Relaxed structures: GaAl2Sb2As

One point defect at a time was put into GaAl2Sb2As: As-on-Al antisite (next to 1 As and 3 Sb); Ga interstitial. The perfect cell has 24 atoms. Its lattice was held, and the atoms relaxed.

A neutral As-on-Al antisite (next to 1 As and 3 Sb) in GaAl2Sb2As (P3m1), 24-atom cell, relaxed in PBE (VASP):
{"group": "P3m1", "cell": {"a": 8.58, "c": 10.483}, "sites": [["Al", "1c", "2/3", "1/3", 0.6824], ["Al", "3d", 0.003, 0.5015, 0.9839], ["Al", "3d", 0.1674, 0.3349, 0.6797], ["As", "1a", 0, 0, 0.7334], ["As", "1a", 0, 0, 0.9862], ["As", "3d", 0.0003, 0.5001, 0.7477], ["Ga", "1b", "1/3", "2/3", 0.3308], ["Ga", "3d", 0.3336, 0.1668, 0.3375], ["Sb", "1b", "1/3", "2/3", 0.0768], ["Sb", "1c", "2/3", "1/3", 0.4265], ["Sb", "3d", 0.1677, 0.3355, 0.4231], ["Sb", "3d", 0.3464, 0.1732, 0.0827]]}

A neutral Ga interstitial in GaAl2Sb2As (P3m1), 24-atom cell, spin-polarized, relaxed in PBE (VASP):
{"group": "P3m1", "cell": {"a": 8.58, "c": 10.483}, "sites": [["Al", "1a", 0, 0, 0.9915], ["Al", "1c", "2/3", "1/3", 0.6859], ["Al", "3d", 0.1633, 0.3266, 0.6845], ["Al", "3d", 0.5021, 0.0042, 0.9859], ["As", "1a", 0, 0, 0.7549], ["As", "3d", 0.5023, 0.0046, 0.7499], ["Ga", "1b", "1/3", "2/3", 0.3192], ["Ga", "1b", "1/3", "2/3", 0.5793], ["Ga", "3d", 0.3399, 0.17, 0.3326], ["Sb", "1b", "1/3", "2/3", 0.067], ["Sb", "1c", "2/3", "1/3", 0.4293], ["Sb", "3d", 0.1639, 0.3277, 0.4218], ["Sb", "3d", 0.3339, 0.167, 0.0785]]}
